Relaxed structures: La2FeSnO6

In La2FeSnO6, one La atom in 6 was replaced by Y or Zr. All runs used one cell of 30 atoms, in which the atoms and the lattice relaxed.

La2FeSnO6 (R-3), spin-polarized, not the ground state, relaxed in HSE12s:
{"group": "R-3", "cell": {"a": 5.776, "c": 13.462}, "sites": [["Fe", "3a", 0, 0, 0], ["La", "6c", 0, 0, 0.2496], ["O", "18f", 0.0126, 0.4151, 0.2512], ["Sn", "3b", 0, 0, 0.5]]}

Y substituting for La in La2FeSnO6 (R-3), 1 in 6, spin-polarized, not the ground state, relaxed in r2SCAN:
30
Lattice="-5.778 0 0 -2.889 5.0039 0 0 0 -13.4919" pbc="T T T"
La -2.889 1.668 -12.377
O -5.269 1.658 -12.292
O -7.485 3.735 -12.292
O -4.579 4.615 -12.292
Sn -5.778 3.336 -11.2
Y 0 0 -10.527
O -6.825 1.952 -10.074
O -4.056 3.122 -10.074
O -6.453 4.934 -10.074
Fe -2.889 1.668 -9.054
La -5.778 3.336 -7.871
O -1.74 0.397 -7.808
O -4.564 1.308 -7.808
O -2.363 3.299 -7.808
Sn 0 0 -6.82
La -2.889 1.668 -5.765
O -6.278 1.591 -5.572
O -4.017 3.775 -5.572
O -7.039 4.641 -5.572
Fe -5.778 3.336 -4.55
La 0 0 -3.487
O -2.386 0.011 -3.338
O -4.575 2.061 -3.338
O -1.706 2.932 -3.338
Sn -2.889 1.668 -2.251
La -5.778 3.336 -1.27
O -4.003 0.42 -1.042
O -1.251 1.327 -1.042
O -3.413 3.256 -1.042
Fe 0 0 -0.083

Y substituting for La in La2FeSnO6 (R-3), 1 in 6, spin-polarized, not the ground state, relaxed in PBEsol:
30
Lattice="-5.7537 0 0 -2.8768 4.9828 0 0 0 -13.4012" pbc="T T T"
La -2.877 1.661 -12.315
O -5.24 1.632 -12.214
O -7.474 3.722 -12.214
O -4.547 4.612 -12.214
Sn -5.754 3.322 -11.127
Y 0 0 -10.503
O -6.801 1.93 -9.988
O -4.025 3.111 -9.988
O -6.435 4.925 -9.988
Fe -2.877 1.661 -8.999
La -5.754 3.322 -7.823
O -1.769 0.405 -7.737
O -4.519 1.329 -7.737
O -2.343 3.249 -7.737
Sn 0 0 -6.786
La -2.877 1.661 -5.738
O -6.255 1.591 -5.519
O -4.005 3.753 -5.519
O -7.002 4.621 -5.519
Fe -5.754 3.322 -4.535
La 0 0 -3.475
O -4.581 2.06 -3.316
O -7.433 2.938 -3.316
O -5.247 4.968 -3.316
Sn -2.877 1.661 -2.246
La -5.754 3.322 -1.287
O -3.987 0.41 -1.021
O -1.238 1.325 -1.021
O -3.405 3.248 -1.021
Fe 0 0 -0.101

Y substituting for La in La2FeSnO6 (R-3), 1 in 6, spin-polarized, not the ground state, relaxed in HSE06:
30
Lattice="-5.7555 0 0 -2.8777 4.9844 0 0 0 -13.7003" pbc="T T T"
La -2.878 1.661 -12.673
O -5.239 1.647 -12.456
O -7.465 3.714 -12.456
O -4.562 4.608 -12.456
Sn -5.755 3.323 -11.379
Y 0 0 -10.741
O -6.764 1.944 -10.211
O -4.057 3.139 -10.211
O -6.445 4.886 -10.211
Fe -2.878 1.661 -9.199
La -5.755 3.323 -8.091
O -1.743 0.388 -7.887
O -4.547 1.315 -7.887
O -2.343 3.28 -7.887
Sn 0 0 -6.916
La -2.878 1.661 -5.903
O -6.269 1.563 -5.639
O -3.974 3.758 -5.639
O -7.023 4.648 -5.639
Fe -5.755 3.323 -4.633
La 0 0 -3.626
O -2.366 0.002 -3.352
O -4.571 2.048 -3.352
O -1.697 2.935 -3.352
Sn -2.878 1.661 -2.292
La -5.755 3.323 -1.352
O -3.959 0.419 -1.041
O -1.261 1.346 -1.041
O -3.413 3.219 -1.041
Fe 0 0 -0.097

Y substituting for La in La2FeSnO6 (R-3), 1 in 6, spin-polarized, not the ground state, relaxed in HSE12s:
30
Lattice="-5.7341 0 0 -2.867 4.9658 0 0 0 -13.6582" pbc="T T T"
La -2.867 1.655 -12.629
O -5.225 1.646 -12.418
O -7.43 3.702 -12.418
O -4.547 4.584 -12.418
Sn -5.734 3.311 -11.343
Y 0 0 -10.695
O -6.743 1.942 -10.189
O -4.045 3.121 -10.189
O -6.415 4.868 -10.189
Fe -2.867 1.655 -9.164
La -5.734 3.311 -8.058
O -1.728 0.388 -7.866
O -4.534 1.302 -7.866
O -2.339 3.275 -7.866
Sn 0 0 -6.893
La -2.867 1.655 -5.874
O -6.239 1.557 -5.63
O -3.963 3.75 -5.63
O -7 4.625 -5.63
Fe -5.734 3.311 -4.609
La 0 0 -3.611
O -2.362 0.008 -3.342
O -4.546 2.042 -3.342
O -1.693 2.916 -3.342
Sn -2.867 1.655 -2.283
La -5.734 3.311 -1.331
O -3.947 0.423 -1.044
O -1.26 1.336 -1.044
O -3.394 3.206 -1.044
Fe 0 0 -0.086

Zr substituting for La in La2FeSnO6 (R-3), 1 in 6, spin-polarized, not the ground state, relaxed in r2SCAN:
30
Lattice="-5.7897 0 0 -2.8948 5.014 0 0 0 -13.6227" pbc="T T T"
O -5.359 1.714 -12.509
O -7.415 3.784 -12.509
O -4.595 4.53 -12.509
La -2.895 1.671 -12.409
Zr 0 0 -11.055
Sn -5.79 3.343 -11.026
O -3.988 0.541 -10.354
O -1.37 1.29 -10.354
O -3.327 3.183 -10.354
Fe -2.895 1.671 -9.126
O -1.825 0.441 -7.772
O -4.495 1.36 -7.772
O -2.364 3.213 -7.772
La -5.79 3.343 -7.573
Sn 0 0 -6.901
La -2.895 1.671 -5.66
O -6.25 1.612 -5.632
O -4.06 3.809 -5.632
O -7.058 4.607 -5.632
Fe -5.79 3.343 -4.464
La 0 0 -3.489
O -2.387 0.058 -3.435
O -4.546 2.038 -3.435
O -1.752 2.918 -3.435
Sn -2.895 1.671 -2.273
O -4.044 0.42 -1.114
O -1.237 1.301 -1.114
O -3.403 3.292 -1.114
La -5.79 3.343 -0.95
Fe 0 0 -0.151

Zr substituting for La in La2FeSnO6 (R-3), 1 in 6, spin-polarized, not the ground state, relaxed in HSE06:
30
Lattice="-5.7821 0 0 -2.8911 5.0075 0 0 0 -13.6479" pbc="T T T"
O -5.35 1.707 -12.506
O -7.411 3.78 -12.506
O -4.585 4.528 -12.506
La -2.891 1.669 -12.435
Zr 0 0 -11.073
Sn -5.782 3.338 -11.039
O -3.997 0.559 -10.367
O -1.377 1.266 -10.367
O -3.299 3.182 -10.367
Fe -2.891 1.669 -9.145
O -1.829 0.432 -7.798
O -4.493 1.368 -7.798
O -2.351 3.208 -7.798
La -5.782 3.338 -7.556
Sn 0 0 -6.931
O -6.252 1.604 -5.669
La -2.891 1.669 -5.667
O -4.045 3.799 -5.669
O -7.05 4.612 -5.669
Fe -5.782 3.338 -4.437
La 0 0 -3.553
O -2.356 0.086 -3.455
O -4.53 1.998 -3.455
O -1.787 2.924 -3.455
Sn -2.891 1.669 -2.275
O -4 0.412 -1.098
O -1.248 1.338 -1.098
O -3.426 3.258 -1.098
La -5.782 3.338 -0.905
Fe 0 0 -0.198

Zr substituting for La in La2FeSnO6 (R-3), 1 in 6, spin-polarized, not the ground state, relaxed in HSE12s:
30
Lattice="-5.7599 0 0 -2.8799 4.9882 0 0 0 -13.6155" pbc="T T T"
O -5.341 1.701 -12.467
O -7.376 3.775 -12.467
O -4.563 4.5 -12.467
La -2.88 1.663 -12.402
Zr 0 0 -11.029
Sn -5.76 3.325 -11.022
O -3.982 0.565 -10.341
O -1.378 1.257 -10.341
O -3.28 3.166 -10.341
Fe -2.88 1.663 -9.115
O -1.814 0.436 -7.782
O -4.476 1.353 -7.782
O -2.35 3.2 -7.782
La -5.76 3.325 -7.56
Sn 0 0 -6.91
O -6.221 1.596 -5.663
La -2.88 1.663 -5.65
O -4.031 3.791 -5.663
O -7.027 4.59 -5.663
Fe -5.76 3.325 -4.431
La 0 0 -3.542
O -2.351 0.088 -3.441
O -4.508 1.993 -3.441
O -1.78 2.908 -3.441
Sn -2.88 1.663 -2.27
O -3.983 0.414 -1.101
O -1.247 1.332 -1.101
O -3.41 3.243 -1.101
La -5.76 3.325 -0.912
Fe 0 0 -0.196
